Computed properties of CaCdAsH (P63mc)

CaCdAsH was modelled from CaCdPH (P63mc) by replacing P by As.

r2SCAN: meta-GGA DFT (our DFT code), gave the structure
G0W0@HSE06: many-body GW (VASP), at the r2SCAN geometry
PBEsol: plane-wave DFT (VASP), relaxed for itself

Computing times, on virtual CPUs of a shared AMD EPYC server
Method | k-points | One run
r2SCAN (our DFT code) | 7×7×3 | 31 s on 1 CPU
PBEsol (VASP) | 7×7×3 | not given
GLLB-SC (GPAW) | 7×7×3 | not given
MS-B86bl (VASP) | 7×7×3 | not given
B3PW91 (VASP) | 4×4×2 | not given
HSE06 (our DFT code) | 4×4×2 | 56 s on 1 CPU
G0W0@HSE06 (VASP) | 4×4×1 | not given
evGW0@PBEsol (VASP) | 4×4×1 | not given
One run is the wall time to compute the 8-atom cell from scratch, at fixed geometry with those k-points, plus any analysis of its bands, orbitals and charges, which differs between methods.

The G0W0@HSE06 gap is rough, as its basis and k-mesh aren't fully converged.

The crystal is hexagonal (P63mc). Its primitive cell in extended XYZ format, in Å:
8
Lattice="4.3489 0 0 -2.1745 3.7663 0 0 0 9.8809" pbc="T T T"
H 0 0 0.554
H 0 0 5.495
As 0 2.511 3.26
As 2.174 1.255 8.201
Ca 0 2.511 0.018
Ca 2.174 1.255 4.958
Cd 0 0 2.402
Cd 0 0 7.343

Band gap (eV): r2SCAN gives 1.51, G0W0@HSE06 gives 2.28, PBEsol gives 1.05
Formation energy (eV/atom): r2SCAN gives −0.703, PBEsol gives −0.588
Volume per atom (Å³): r2SCAN gives 20.23, PBEsol gives 19.61
Mean static permittivity: r2SCAN gives 15.7
Bulk modulus (GPa): PBEsol gives 51
Harmonic-mean electron mass (m_e): r2SCAN gives 0.485, PBEsol gives 0.462

In r2SCAN the gap is indirect; the valence edge is mainly As p and H s; the conduction edge is mainly Ca d and Cd p. The self-consistent evGW0@PBEsol in the program VASP gives a band gap of 1.96 eV. MS-B86bl in the program VASP disagrees on the harmonic-mean electron mass, giving 0.139 m_e. Local-orbital LDA in the program PySCF disagrees on the harmonic-mean electron mass, giving 0.176 m_e.

At 0 K, r2SCAN finds no imaginary vibration at the zone centre.